Relaxed structures: LuNi5

Shear strain was applied to LuNi5 between [0001] and [11-20]. The strain is the decrease of the right angle between them, in hundredths of a radian. Only the atoms relaxed in the strained cells.

LuNi5 (P6/mmm), spin-polarized, relaxed in PBE (VASP):
{"group": "P6/mmm", "cell": {"a": 4.839, "c": 3.957}, "sites": [["Lu", "1a", 0, 0, 0], ["Ni", "2c", "1/3", "2/3", 0], ["Ni", "3g", 0, 0.5, 0.5]]}

LuNi5 (P6/mmm), +1.12% shear strain between [0001] and [11-20], spin-polarized, relaxed in PBE (VASP):
{"group": "C2/m", "cell": {"a": 4.839, "b": 8.381, "c": 3.957, "beta": 90.64}, "sites": [["Lu", "2a", 0, 0, 0], ["Ni", "2d", 0, 0.5, 0.5], ["Ni", "4f", 0.25, 0.25, 0.5], ["Ni", "4g", 0, 0.3334, 0]]}

LuNi5 (P6/mmm), +2.25% shear strain between [0001] and [11-20], spin-polarized, relaxed in PBE (VASP):
{"group": "C2/m", "cell": {"a": 4.839, "b": 8.381, "c": 3.957, "beta": 91.29}, "sites": [["Lu", "2a", 0, 0, 0], ["Ni", "2d", 0, 0.5, 0.5], ["Ni", "4f", 0.25, 0.25, 0.5], ["Ni", "4g", 0, 0.3335, 0]]}

LuNi5 (P6/mmm), +3.38% shear strain between [0001] and [11-20], spin-polarized, relaxed in PBE (VASP):
{"group": "C2/m", "cell": {"a": 4.84, "b": 8.381, "c": 3.958, "beta": 91.94}, "sites": [["Lu", "2a", 0, 0, 0], ["Ni", "2d", 0, 0.5, 0.5], ["Ni", "4f", 0.25, 0.25, 0.5], ["Ni", "4g", 0, 0.3337, 0]]}
